Relaxed structures: Y2PdCuAl4

Films of Y2PdCuAl4 with (010) faces were cut to different thicknesses. Each has the bulk's composition, and bare surfaces. Indices refer to the conventional cell of the ordered crystal (Amm2). The in-plane lattice was held at the bulk's, and all atoms relaxed.

Y2PdCuAl4 (Amm2), relaxed in r2SCAN:
{"group": "Amm2", "cell": {"a": 6.825, "b": 4.242, "c": 10.235}, "sites": [["Al", "4c", 0.199, 0, 0.7193], ["Al", "4c", 0.3065, 0, 0.4284], ["Cu", "2b", 0.5, 0, 0.8626], ["Pd", "2a", 0, 0, 0.2837], ["Y", "2a", 0, 0, 0.0035], ["Y", "2b", 0.5, 0, 0.143]]}

Y2PdCuAl4 (Amm2), relaxed in PBEsol:
{"group": "Amm2", "cell": {"a": 6.763, "b": 4.241, "c": 10.107}, "sites": [["Al", "4c", 0.2, 0, 0.7153], ["Al", "4c", 0.3054, 0, 0.4323], ["Cu", "2b", 0.5, 0, 0.8639], ["Pd", "2a", 0, 0, 0.2826], ["Y", "2a", 0, 0, 0.0011], ["Y", "2b", 0.5, 0, 0.1455]]}

The (010) surface of Y2PdCuAl4 (Amm2), 4.2 Å film, relaxed in r2SCAN:
16
Lattice="10.2357 0 0 0 6.8238 0 0 0 15.1207" pbc="T T F"
Y 5.121 0 6.53
Pd 8.09 0 6.459
Cu 3.63 3.412 6.502
Y 6.625 3.412 6.53
Al 2.195 1.334 6.592
Al 9.554 2.087 6.601
Al 9.554 4.736 6.601
Al 2.195 5.49 6.592
Al 7.313 1.334 8.529
Al 4.436 2.087 8.52
Al 4.436 4.736 8.52
Al 7.313 5.49 8.529
Y 0.003 0 8.591
Y 1.507 3.412 8.59
Cu 8.748 3.412 8.619
Pd 2.972 0 8.662

The (010) surface of Y2PdCuAl4 (Amm2), 4.2 Å film, relaxed in PBEsol:
16
Lattice="10.1073 0 0 0 6.7627 0 0 0 15.1207" pbc="T T F"
Y 5.054 0 6.542
Pd 7.962 0 6.477
Cu 3.613 3.381 6.51
Y 6.549 3.381 6.544
Al 2.157 1.333 6.558
Al 9.441 2.059 6.567
Al 9.441 4.703 6.567
Al 2.157 5.43 6.558
Y 0 0 8.579
Pd 2.908 0 8.644
Al 7.211 1.333 8.563
Al 4.388 2.059 8.554
Y 1.495 3.381 8.577
Cu 8.666 3.381 8.611
Al 4.388 4.703 8.554
Al 7.211 5.43 8.563

The (010) surface of Y2PdCuAl4 (Amm2), 6.4 Å film, relaxed in r2SCAN:
24
Lattice="10.2357 0 0 0 6.8238 0 0 0 17.2415" pbc="T T F"
Y 5.093 0 6.503
Al 2.212 1.389 6.494
Al 9.548 2.078 6.477
Y 6.691 3.412 6.486
Al 9.548 4.746 6.477
Al 2.212 5.434 6.494
Pd 8.026 0 6.614
Cu 3.726 3.412 6.613
Y 0.041 0 8.621
Pd 2.962 0 8.621
Al 7.249 1.357 8.621
Al 4.452 2.1 8.621
Y 1.408 3.412 8.621
Cu 8.731 3.412 8.621
Al 4.452 4.724 8.621
Al 7.249 5.467 8.621
Pd 8.026 0 10.627
Cu 3.726 3.412 10.629
Y 5.093 0 10.738
Al 2.212 1.389 10.747
Al 2.212 5.434 10.747
Al 9.548 2.078 10.765
Y 6.691 3.412 10.755
Al 9.548 4.746 10.765

The (010) surface of Y2PdCuAl4 (Amm2), 6.4 Å film, relaxed in PBEsol:
24
Lattice="10.1073 0 0 0 6.7627 0 0 0 17.2415" pbc="T T F"
Y 5.025 0 6.499
Al 2.165 1.381 6.489
Al 9.444 2.051 6.468
Y 6.614 3.381 6.487
Al 9.444 4.712 6.468
Al 2.165 5.381 6.489
Pd 7.912 0 6.614
Cu 3.692 3.381 6.615
Y 0.019 0 8.621
Pd 2.913 0 8.621
Al 7.142 1.354 8.621
Al 4.414 2.07 8.621
Y 1.412 3.381 8.621
Cu 8.636 3.381 8.621
Al 4.414 4.693 8.621
Al 7.142 5.409 8.621
Pd 7.912 0 10.628
Cu 3.692 3.381 10.626
Y 5.025 0 10.743
Al 2.165 1.381 10.753
Al 9.444 2.051 10.773
Y 6.614 3.381 10.754
Al 9.444 4.712 10.773
Al 2.165 5.381 10.753

The (010) surface of Y2PdCuAl4 (Amm2), 8.5 Å film, relaxed in r2SCAN:
32
Lattice="10.2357 0 0 0 6.8238 0 0 0 19.3622" pbc="T T F"
Y 5.084 0 6.479
Al 2.257 1.361 6.487
Al 9.522 2.094 6.479
Y 6.682 3.412 6.505
Al 9.522 4.73 6.479
Al 2.257 5.463 6.487
Pd 8.013 0 6.585
Cu 3.719 3.412 6.583
Y 0.038 0 8.549
Al 7.294 1.368 8.603
Al 4.428 2.083 8.594
Y 1.436 3.412 8.57
Al 4.428 4.741 8.594
Al 7.294 5.456 8.603
Pd 2.927 0 8.716
Cu 8.791 3.412 8.705
Pd 8.045 0 10.646
Cu 3.673 3.412 10.657
Y 5.156 0 10.814
Al 2.176 1.368 10.759
Al 9.546 2.083 10.768
Y 6.553 3.412 10.793
Al 9.546 4.741 10.768
Al 2.176 5.456 10.759
Pd 2.895 0 12.777
Cu 8.837 3.412 12.779
Y 10.202 0 12.883
Al 7.374 1.361 12.875
Al 4.404 2.094 12.883
Y 1.564 3.412 12.857
Al 4.404 4.73 12.883
Al 7.374 5.463 12.875

The (010) surface of Y2PdCuAl4 (Amm2), 8.5 Å film, relaxed in PBEsol:
32
Lattice="10.1073 0 0 0 6.7627 0 0 0 19.3622" pbc="T T F"
Y 5.021 0 6.482
Al 2.201 1.351 6.472
Al 9.418 2.067 6.461
Y 6.605 3.381 6.51
Al 9.418 4.696 6.461
Al 2.201 5.412 6.472
Pd 7.896 0 6.597
Cu 3.687 3.381 6.595
Y 0.013 0 8.538
Al 7.177 1.365 8.624
Al 4.403 2.054 8.613
Y 1.444 3.381 8.553
Al 4.403 4.708 8.613
Al 7.177 5.398 8.624
Pd 2.883 0 8.701
Cu 8.695 3.381 8.695
Pd 7.936 0 10.662
Al 2.123 1.365 10.738
Al 9.456 2.054 10.749
Cu 3.641 3.381 10.667
Al 9.456 4.708 10.749
Al 2.123 5.398 10.738
Y 5.067 0 10.824
Y 6.497 3.381 10.809
Pd 2.843 0 12.765
Cu 8.74 3.381 12.767
Y 10.074 0 12.88
Al 7.255 1.351 12.89
Al 4.364 2.067 12.901
Y 1.551 3.381 12.853
Al 4.364 4.696 12.901
Al 7.255 5.412 12.89

The (010) surface of Y2PdCuAl4 (Amm2), 10.6 Å film, relaxed in r2SCAN:
40
Lattice="10.2357 0 0 0 6.8238 0 0 0 21.483" pbc="T T F"
Y 5.098 0 6.465
Al 2.268 1.378 6.488
Al 9.525 2.093 6.464
Y 6.686 3.412 6.492
Al 9.525 4.731 6.464
Al 2.268 5.446 6.488
Pd 8.024 0 6.581
Cu 3.739 3.412 6.578
Y 0.026 0 8.549
Al 7.306 1.358 8.61
Al 4.417 2.091 8.591
Y 1.434 3.412 8.603
Al 4.417 4.733 8.591
Al 7.306 5.466 8.61
Pd 2.924 0 8.682
Cu 8.785 3.412 8.671
Y 5.13 0 10.741
Pd 8.008 0 10.741
Al 2.183 1.366 10.741
Al 9.525 2.084 10.741
Cu 3.708 3.412 10.741
Y 6.583 3.412 10.741
Al 9.525 4.74 10.741
Al 2.183 5.458 10.741
Pd 2.924 0 12.801
Cu 8.785 3.412 12.812
Y 0.026 0 12.934
Al 7.306 1.358 12.873
Al 4.417 2.091 12.892
Y 1.434 3.412 12.88
Al 4.417 4.733 12.892
Al 7.306 5.466 12.873
Pd 8.024 0 14.902
Cu 3.739 3.412 14.905
Y 5.098 0 15.018
Al 2.268 1.378 14.995
Al 9.525 2.093 15.019
Y 6.686 3.412 14.991
Al 9.525 4.731 15.019
Al 2.268 5.446 14.995

The (010) surface of Y2PdCuAl4 (Amm2), 10.6 Å film, relaxed in PBEsol:
40
Lattice="10.1073 0 0 0 6.7627 0 0 0 21.483" pbc="T T F"
Y 5.032 0 6.47
Al 2.212 1.367 6.488
Al 9.425 2.065 6.462
Y 6.611 3.381 6.498
Al 9.425 4.698 6.462
Al 2.212 5.395 6.488
Pd 7.91 0 6.588
Cu 3.701 3.381 6.588
Y 0.006 0 8.552
Al 7.191 1.354 8.62
Al 4.389 2.063 8.601
Y 1.438 3.381 8.6
Al 4.389 4.7 8.601
Al 7.191 5.408 8.62
Pd 2.878 0 8.682
Cu 8.691 3.381 8.67
Y 5.045 0 10.741
Pd 7.902 0 10.741
Al 2.125 1.361 10.741
Al 9.433 2.057 10.741
Cu 3.666 3.381 10.741
Y 6.52 3.381 10.741
Al 9.433 4.706 10.741
Al 2.125 5.402 10.741
Pd 2.878 0 12.801
Cu 8.691 3.381 12.813
Y 0.006 0 12.931
Al 7.191 1.354 12.863
Al 4.389 2.063 12.882
Y 1.438 3.381 12.883
Al 4.389 4.7 12.882
Al 7.191 5.408 12.863
Pd 7.91 0 14.895
Cu 3.701 3.381 14.895
Y 5.032 0 15.013
Al 2.212 1.367 14.995
Al 9.425 2.065 15.021
Y 6.611 3.381 14.985
Al 9.425 4.698 15.021
Al 2.212 5.395 14.995
